Crystal record: Pd3HgO6 (Cmmm)

This crystal was built from Pd3ZnO6 (Cmmm) by replacing Zn by Hg.

The DFT code relaxed the cell in r2SCAN, with the DFT code's soft PAW datasets, plane waves to 500 eV, Gaussian smearing of 0.1 eV. That geometry also served for the hybrid HSE06. A copy was also relaxed with PBEsol and the machine-learned potential PET-OMat-S.

Computing times, on virtual CPUs of a shared AMD EPYC server
Method | k-points | One run
r2SCAN | 6×6×10 | 60 s on 1 CPU
PBEsol | 6×6×10 | 34 s on 1 CPU
r2SCAN+rVV10 | 6×6×10 | 36 s on 1 CPU
HISS | 3×3×6 | 57 s on 1 CPU
HSE06 | 3×3×6 | 57 s on 1 CPU
PET-OMat-S | n/a | 1.5 s on 1 CPU
PBEsol+DMFT (w2dynamics) | 12×6×6 | not given
One run is the wall time to compute the 10-atom cell from scratch, at fixed geometry with those k-points, plus any analysis of its bands, orbitals and charges, which differs between methods. DMFT's k-points and times are for primitive cells, which can have fewer atoms, and one run covers its bands and all the iterations of its loop.

Spin-orbit coupling is left out of the properties listed below, though the crystal holds Hg. The density of states is a broadened average over interpolated bands, and can be 20% or more from the value at the Fermi level itself.

Band gap (eV): r2SCAN gives 0.12, HSE06 gives 1.21, PBEsol gives 0.00
Formation energy (eV/atom): r2SCAN gives −0.551, PBEsol gives −0.522
Volume per atom (Å³): r2SCAN gives 11.68, PBEsol gives 11.56, PET-OMat-S gives 12.10
Bulk modulus (GPa): PBEsol gives 194, PET-OMat-S gives 165
Density of states at E_F (states/eV per atom): PBEsol gives 0.20
Shear modulus (GPa): PBEsol gives 61, PET-OMat-S gives 58
Debye temperature from elasticity (K): PBEsol gives 390, PET-OMat-S gives 382
Highest phonon at Γ (cm⁻¹): PBEsol gives 655, PET-OMat-S gives 623

The hybrid HISS in a DFT program disagrees on the band gap, giving 1.75 eV. Dynamical mean-field theory (PBEsol+DMFT in w2dynamics; U = 5.2 eV and J = 0.7 eV on Pd d; a static U of 8 eV on O p) describes the paramagnet at 600 K. Such results depend on U and J, and a gap is typically 0.6 eV off. The paramagnet is an insulator, whose states are 35% Pd d just below the gap and 66% just above. It has a gap of about 0.4 eV and no large unscreened d moment.

At 0 K, PBEsol finds no imaginary vibration at the zone centre.

Orthorhombic, Cmmm (No. 65), with a = 7.277 Å, b = 10.327 Å, c = 3.108 Å
O 4j (0, 0.1708, 1/2), 8p (0.298, 0.1289, 0)
Hg 2a (0, 0, 0)
Pd 2b (0, 1/2, 0), 4f (1/4, 1/4, 1/2)